Relaxed structures: HgGeBi2

A uniaxial stress strained HgGeBi2 along [110]. Positive strain is tensile. Indices refer to the conventional cell of the ordered crystal (I-42d). The atoms and the rest of the lattice relaxed, so that the only stress is the imposed one.

HgGeBi2 (I-42d), -1.6% uniaxial strain along [110], relaxed in r2SCAN (VASP):
{"group": "Fdd2", "cell": {"a": 9.238, "b": 9.387, "c": 12.883}, "sites": [["Bi", "16b", 0.0084, 0.2415, 0.6242], ["Ge", "8a", 0, 0, 0.5007], ["Hg", "8a", 0, 0, 0.0009]]}

HgGeBi2 (I-42d), -1.6% uniaxial strain along [110], relaxed in PBEsol (VASP):
{"group": "Fdd2", "cell": {"a": 9.165, "b": 9.319, "c": 12.842}, "sites": [["Bi", "16b", 0.0074, 0.2424, 0.6241], ["Ge", "8a", 0, 0, 0.5006], ["Hg", "8a", 0, 0, 0.0011]]}

HgGeBi2 (I-42d), -0.8% uniaxial strain along [110], relaxed in r2SCAN (VASP):
{"group": "Fdd2", "cell": {"a": 9.313, "b": 9.388, "c": 12.812}, "sites": [["Bi", "16b", 0.0087, 0.2416, 0.6246], ["Ge", "8a", 0, 0, 0.5005], ["Hg", "8a", 0, 0, 0.0002]]}

HgGeBi2 (I-42d), -0.8% uniaxial strain along [110], relaxed in PBEsol (VASP):
{"group": "Fdd2", "cell": {"a": 9.24, "b": 9.315, "c": 12.774}, "sites": [["Bi", "16b", 0.0076, 0.2424, 0.6246], ["Ge", "8a", 0, 0, 0.5004], ["Hg", "8a", 0, 0, 0.0005]]}

HgGeBi2 (I-42d), +0.8% uniaxial strain along [110], relaxed in r2SCAN (VASP):
{"group": "Fdd2", "cell": {"a": 9.389, "b": 9.463, "c": 12.669}, "sites": [["Bi", "16b", 0.0091, 0.2414, 0.8747], ["Ge", "8a", 0, 0, 0.7507], ["Hg", "8a", 0, 0, 0.2499]]}

HgGeBi2 (I-42d), +0.8% uniaxial strain along [110], relaxed in PBEsol (VASP):
{"group": "Fdd2", "cell": {"a": 9.315, "b": 9.389, "c": 12.629}, "sites": [["Bi", "16b", 0.0078, 0.2423, 0.8746], ["Ge", "8a", 0, 0, 0.7505], ["Hg", "8a", 0, 0, 0.2503]]}

HgGeBi2 (I-42d), +1.6% uniaxial strain along [110], relaxed in r2SCAN (VASP):
{"group": "Fdd2", "cell": {"a": 9.39, "b": 9.538, "c": 12.596}, "sites": [["Bi", "16b", 0.0097, 0.2417, 0.8744], ["Ge", "8a", 0, 0, 0.7518], ["Hg", "8a", 0, 0, 0.2495]]}

HgGeBi2 (I-42d), +1.6% uniaxial strain along [110], relaxed in PBEsol (VASP):
{"group": "Fdd2", "cell": {"a": 9.315, "b": 9.463, "c": 12.555}, "sites": [["Bi", "16b", 0.0083, 0.2425, 0.8742], ["Ge", "8a", 0, 0, 0.7513], ["Hg", "8a", 0, 0, 0.2502]]}

HgGeBi2 (I-42d), +1.6% uniaxial strain along [110], other dimensions held, relaxed in r2SCAN (VASP):
{"group": "Fdd2", "cell": {"a": 9.388, "b": 9.538, "c": 12.741}, "sites": [["Bi", "16b", 0.0093, 0.2415, 0.8743], ["Ge", "8a", 0, 0, 0.7514], ["Hg", "8a", 0, 0, 0.2499]]}

HgGeBi2 (I-42d), +1.6% uniaxial strain along [110], other dimensions held, relaxed in PBEsol (VASP):
{"group": "Fdd2", "cell": {"a": 9.314, "b": 9.463, "c": 12.702}, "sites": [["Bi", "16b", 0.0082, 0.2425, 0.8743], ["Ge", "8a", 0, 0, 0.7512], ["Hg", "8a", 0, 0, 0.2503]]}
